Computed properties of Fe4Pt3Pd2 (C2/m)

The starting structure is a calculated one from the Alexandria database (agm005674691).

We optimised the atoms and lattice with plane-wave PBEsol in VASP, keeping the symmetry. We then ran the hybrid HSE06 (VASP) and r2SCAN (VASP) on the result. For comparison we relaxed it with the machine-learned potential SevenNet-0.

Computing times, on virtual CPUs of a shared Intel Xeon server
Method | k-points | One run
PBEsol (VASP) | 9×9×4 | not given
r2SCAN (VASP) | 9×9×4 | not given
HSE06 (VASP) | 8×8×4 | not given
SevenNet-0 | n/a | under 1 s on 1 CPU
PBEsol+DMFT (w2dynamics) | 10×10×4 | 14 min on 16 CPUs
One run is the wall time to compute the 9-atom cell from scratch, at fixed geometry with those k-points, plus any analysis of its bands, orbitals and charges, which differs between methods. HSE06 (VASP) takes its exact exchange from every second k-point along each axis. DMFT's k-points and times are for primitive cells, which can have fewer atoms, and one run covers its bands and all the iterations of its loop.

HSE06 tends to make a metal's bands too wide and its moments too large, so a GGA is often nearer to measurement. The density of states is a broadened average over interpolated bands, and can be 20% or more from the value at the Fermi level itself. Bulk Fe4Pt3Pd2 was computed with parallel spins. At its relaxed geometry under PBEsol, one antiparallel start ends about 60 meV per magnetic atom higher, and no other order was tried.

The crystal is monoclinic (C2/m). Its primitive cell in extended XYZ format, in Å:
9
Lattice="4.1895 -1.9029 -0.0122 4.1895 1.9029 -0.0122 -2.2625 0 7.652" pbc="T T T"
Fe -0.724 0 2.564
Fe 6.841 0 5.063
Fe 2.534 0 0.812
Fe 3.582 0 6.815
Pd 1.027 0 5.98
Pd 5.09 0 1.647
Pt 0 0 0
Pt 1.83 0 3.325
Pt 4.287 0 4.303

At 0 K, SevenNet-0 finds no imaginary vibration in a supercell of 72 atoms.

Property | Method and value
Formation energy (eV/atom) | PBEsol gives −0.131, SevenNet-0 gives −0.168
Spin moment per atom (μB) | PBEsol gives 1.50, HSE06 gives 1.67, r2SCAN gives 1.60
Volume per atom (Å³) | PBEsol gives 13.54, SevenNet-0 gives 13.96
Bulk modulus (GPa) | SevenNet-0 gives 175
Density of states at E_F (states/eV per atom) | PBEsol gives 0.80, HSE06 gives 0.23, r2SCAN gives 0.62

It has no band gap in PBEsol. It has none in HSE06 either. Dynamical mean-field theory (PBEsol+DMFT in w2dynamics; U = 6.6 eV and J = 0.82 eV on Fe d; U = 5.1 eV and J = 0.7 eV on Pd d) describes the paramagnet at 600 K. Such results depend on U and J. The paramagnet is a bad metal, in which d electrons of Fe scatter too strongly to form quasiparticles, so it has no mass enhancement. It has unscreened d moments of up to 2.7 μB.